Relaxed structures: NbCu3Al

A uniaxial stress strained NbCu3Al along [001]. Positive strain is tensile. Indices refer to the conventional cell of the ordered crystal (Cmcm). On the tetragonal axes of the simpler crystal in which Al and Nb aren't told apart, [001] is of the type <110>. The atoms and the rest of the lattice relaxed, so that the only stress is the imposed one.

NbCu3Al (Cmcm), -1.5% uniaxial strain along [001], relaxed in r2SCAN:
{"group": "Cmcm", "cell": {"a": 4.126, "b": 15.874, "c": 4.097}, "sites": [["Al", "4c", 0, 0.3556, 0.25], ["Cu", "4c", 0, 0.043, 0.75], ["Cu", "4c", 0, 0.2505, 0.75], ["Cu", "4c", 0, 0.457, 0.75], ["Nb", "4c", 0, 0.1466, 0.25]]}

NbCu3Al (Cmcm), -1.5% uniaxial strain along [001], relaxed in PBEsol:
{"group": "Cmcm", "cell": {"a": 4.116, "b": 15.761, "c": 4.086}, "sites": [["Al", "4c", 0, 0.3555, 0.25], ["Cu", "4c", 0, 0.0428, 0.75], ["Cu", "4c", 0, 0.2504, 0.75], ["Cu", "4c", 0, 0.4567, 0.75], ["Nb", "4c", 0, 0.1463, 0.25]]}

NbCu3Al (Cmcm), -0.75% uniaxial strain along [001], relaxed in r2SCAN:
{"group": "Cmcm", "cell": {"a": 4.144, "b": 15.701, "c": 4.128}, "sites": [["Al", "4c", 0, 0.3557, 0.25], ["Cu", "4c", 0, 0.0431, 0.75], ["Cu", "4c", 0, 0.2502, 0.75], ["Cu", "4c", 0, 0.4571, 0.75], ["Nb", "4c", 0, 0.1466, 0.25]]}

NbCu3Al (Cmcm), -0.75% uniaxial strain along [001], relaxed in PBEsol:
{"group": "Cmcm", "cell": {"a": 4.134, "b": 15.588, "c": 4.117}, "sites": [["Al", "4c", 0, 0.3555, 0.25], ["Cu", "4c", 0, 0.0428, 0.75], ["Cu", "4c", 0, 0.2502, 0.75], ["Cu", "4c", 0, 0.4568, 0.75], ["Nb", "4c", 0, 0.1463, 0.25]]}

NbCu3Al (Cmcm), +0.75% uniaxial strain along [001], relaxed in r2SCAN:
{"group": "Cmcm", "cell": {"a": 4.176, "b": 15.382, "c": 4.19}, "sites": [["Al", "4c", 0, 0.3557, 0.75], ["Cu", "4c", 0, 0.0432, 0.25], ["Cu", "4c", 0, 0.2495, 0.25], ["Cu", "4c", 0, 0.4574, 0.25], ["Nb", "4c", 0, 0.1469, 0.75]]}

NbCu3Al (Cmcm), +0.75% uniaxial strain along [001], relaxed in PBEsol:
{"group": "Cmcm", "cell": {"a": 4.166, "b": 15.274, "c": 4.18}, "sites": [["Al", "4c", 0, 0.3555, 0.75], ["Cu", "4c", 0, 0.043, 0.25], ["Cu", "4c", 0, 0.2494, 0.25], ["Cu", "4c", 0, 0.4571, 0.25], ["Nb", "4c", 0, 0.1466, 0.75]]}

NbCu3Al (Cmcm), +1.5% uniaxial strain along [001], relaxed in r2SCAN:
{"group": "Cmcm", "cell": {"a": 4.189, "b": 15.242, "c": 4.222}, "sites": [["Al", "4c", 0, 0.3557, 0.75], ["Cu", "4c", 0, 0.0434, 0.25], ["Cu", "4c", 0, 0.2489, 0.25], ["Cu", "4c", 0, 0.4575, 0.25], ["Nb", "4c", 0, 0.1471, 0.75]]}

NbCu3Al (Cmcm), +1.5% uniaxial strain along [001], relaxed in PBEsol:
{"group": "Cmcm", "cell": {"a": 4.178, "b": 15.139, "c": 4.211}, "sites": [["Al", "4c", 0, 0.3555, 0.75], ["Cu", "4c", 0, 0.0431, 0.25], ["Cu", "4c", 0, 0.2488, 0.25], ["Cu", "4c", 0, 0.4572, 0.25], ["Nb", "4c", 0, 0.1468, 0.75]]}

NbCu3Al (Cmcm), +1.5% uniaxial strain along [001], other dimensions held, relaxed in r2SCAN:
{"group": "Cmcm", "cell": {"a": 4.161, "b": 15.535, "c": 4.222}, "sites": [["Al", "4c", 0, 0.3556, 0.75], ["Cu", "4c", 0, 0.0433, 0.25], ["Cu", "4c", 0, 0.2488, 0.25], ["Cu", "4c", 0, 0.4574, 0.25], ["Nb", "4c", 0, 0.1467, 0.75]]}

NbCu3Al (Cmcm), +1.5% uniaxial strain along [001], other dimensions held, relaxed in PBEsol:
{"group": "Cmcm", "cell": {"a": 4.151, "b": 15.426, "c": 4.211}, "sites": [["Al", "4c", 0, 0.3555, 0.75], ["Cu", "4c", 0, 0.043, 0.25], ["Cu", "4c", 0, 0.2487, 0.25], ["Cu", "4c", 0, 0.4571, 0.25], ["Nb", "4c", 0, 0.1464, 0.75]]}
